Relaxed structures: WVS2Te2

Biaxial strain was applied to WVS2Te2 in the (0001) plane. Positive strain is tensile. The atoms and the rest of the lattice relaxed, so that the only stress is the imposed one.

WVS2Te2 (P3m1), spin-polarized, relaxed in PBE+D3(BJ) (GPAW):
{"group": "P3m1", "cell": {"a": 3.326, "c": 12.594}, "sites": [["S", "1a", 0, 0, 0.1235], ["S", "1c", "2/3", "1/3", 0.6268], ["Te", "1a", 0, 0, 0.3934], ["Te", "1c", "2/3", "1/3", 0.8827], ["V", "1a", 0, 0, 0.733], ["W", "1c", "2/3", "1/3", 0.2406]]}

WVS2Te2 (P3m1), +1.5% biaxial strain in the (0001) plane, spin-polarized, relaxed in PBE+D3(BJ) (GPAW):
{"group": "P3m1", "cell": {"a": 3.376, "c": 12.521}, "sites": [["S", "1a", 0, 0, 0.1243], ["S", "1c", "2/3", "1/3", 0.6277], ["Te", "1a", 0, 0, 0.3925], ["Te", "1c", "2/3", "1/3", 0.8823], ["V", "1a", 0, 0, 0.733], ["W", "1c", "2/3", "1/3", 0.2403]]}

WVS2Te2 (P3m1), +3% biaxial strain in the (0001) plane, spin-polarized, relaxed in PBE+D3(BJ) (GPAW):
{"group": "P3m1", "cell": {"a": 3.426, "c": 12.454}, "sites": [["S", "1a", 0, 0, 0.1251], ["S", "1c", "2/3", "1/3", 0.6283], ["Te", "1a", 0, 0, 0.3916], ["Te", "1c", "2/3", "1/3", 0.8818], ["V", "1a", 0, 0, 0.7329], ["W", "1c", "2/3", "1/3", 0.2402]]}

WVS2Te2 (P3m1), +4.5% biaxial strain in the (0001) plane, spin-polarized, relaxed in PBE+D3(BJ) (GPAW):
{"group": "P3m1", "cell": {"a": 3.476, "c": 12.392}, "sites": [["S", "1a", 0, 0, 0.1258], ["S", "1c", "2/3", "1/3", 0.6291], ["Te", "1a", 0, 0, 0.3908], ["Te", "1c", "2/3", "1/3", 0.8814], ["V", "1a", 0, 0, 0.7328], ["W", "1c", "2/3", "1/3", 0.2401]]}

WVS2Te2 (P3m1), +4.5% biaxial strain in the (0001) plane, other dimensions held, spin-polarized, relaxed in PBE+D3(BJ) (GPAW):
{"group": "P3m1", "cell": {"a": 3.476, "c": 12.594}, "sites": [["S", "1a", 0, 0, 0.1279], ["S", "1c", "2/3", "1/3", 0.6303], ["Te", "1a", 0, 0, 0.3892], ["Te", "1c", "2/3", "1/3", 0.8793], ["V", "1a", 0, 0, 0.7326], ["W", "1c", "2/3", "1/3", 0.2407]]}
